Na2ZnCoF7 (Ima2)

The starting structure is that of Na2MgAlF7 (Ima2), with Al replaced by Co, and Mg replaced by Zn.

Method
VASP relaxed the atoms and the lattice in PBE+U, with PBE PAW potentials (F, Na_pv, Co, Zn), a 520 eV cutoff, Gaussian smearing of 0.05 eV, U = 3.32 eV on Co d and 4×4×4 k-points along the computed cell's own vectors. r2SCAN was run once at that geometry, with no U, from the same starting spins. The spins are collinear and spin–orbit coupling is left out, so no moment has an orbital part. An atom's moment is the part within a sphere round it, so the atoms' moments needn't add up to the cell's. In a test, such moments on V to Ni lay typically 0.2 to 0.4 μB from measured ordered moments. In a test, a search of spin orders like the one below ended with antiparallel spins for three in four known antiferromagnets, and with parallel ones for seven in eight ferromagnets.

Computing times, on virtual CPUs of a shared Intel Xeon server
Method | k-points | Work | Runs | Total CPU time
PBE+U (VASP) | 4×4×4 | 1 cell of 22 atoms, relaxed | 15 | 8.7 h
r2SCAN (VASP) | 4×4×4 | 1 cell of 22 atoms, fixed geometry | 1 | 2.1 h
A total includes any relaxation, mostly from another method's geometry, and further runs for band edges, spin states, other properties or references, whose cells and meshes can differ.

The relaxed crystal lies within 0.1 Å of the higher symmetry Imma. In a test of crystals so near a higher symmetry, about one in twenty had stopped over 1 meV per atom short of its minimum. The PBE+U formation energy is against the pure elements, each relaxed by the same method but with no U on Co. It includes the fitted corrections of Wang et al. (2021) that the Materials Project uses: −0.462 eV for each F and −1.638 eV for each Co. In a test on known compounds, such values lay typically 0.05 eV per atom from measured enthalpies, and over 0.18 in one case of ten. It doesn't show whether the crystal is stable against other compounds.

Structure
The crystal is orthorhombic (Ima2). Its 22-atom cell in fractional coordinates:
a, b, c = 7.412, 7.412, 7.412 Å; α, β, γ = 90.11°, 119.02°, 120.86°
F 0.5507 0.9942 0.3266
F 0.6677 0.2242 0.6734
F 0.6677 0.4942 0.9435
F 0.5507 0.7242 0.0565
F 0.1544 0.5987 0.3262
F 0.2726 0.8282 0.6738
F 0.2726 0.0987 0.9444
F 0.1544 0.3282 0.0556
F 0.0534 0.6613 0.8921
F 0.7693 0.1613 0.1079
F 0.6378 0.5001 0.3155
F 0.1846 0.3223 0.6845
F 0.1846 0.0001 0.3623
F 0.6378 0.8223 0.6377
Na 0.9091 0.9112 0.4979
Na 0.4134 0.4112 0.5021
Na 0.9119 0.9119 0
Na 0.9119 0.4119 0.5
Co 0.4113 0.4113 0
Co 0.4113 0.9113 0.5
Zn 0.9114 0.4114 0
Zn 0.4113 0.9114 0

Spin moments in μB, in the same order of atoms:
PBE+U: −0.10 −0.10 0.10 0.10 −0.10 −0.10 0.10 0.10 0.00 0.00 0.11 0.11 −0.11 −0.11 0.00 0.00 0.00 0.00 3.26 −3.26 0.00 0.00
r2SCAN: −0.10 −0.10 0.10 0.10 −0.10 −0.10 0.10 0.10 0.00 0.00 0.13 0.13 −0.13 −0.13 0.00 0.00 0.00 0.00 3.23 −3.23 0.00 0.00

Results
Net spin moment of the 22-atom cell: PBE+U gives 0.00 μB, r2SCAN gives 0.00 μB
Formation energy: PBE+U gives −2.641 eV/atom
Volume: PBE+U gives 13.09 Å³ per atom

In PBE+U the state given has antiparallel spins that cancel, and a gap at the computed k-points. Its spins started with sizes of 4 μB on Co. The crystal was first relaxed from a start with parallel spins, and one other pattern of signs was then tried at that geometry. That lay 2 meV per atom of Co below the first state, so it was relaxed in its turn and is the one given. The first had parallel spins, with a net moment of 8.00 μB for this cell. So small a difference leaves the true order open. The same was done from low starting moments on Co, which ended 33 meV per atom higher, with no moment on Co. The relaxation kept the symmetry of the atoms and their starting spins. Any distortions of under 0.02 Å were then averaged out.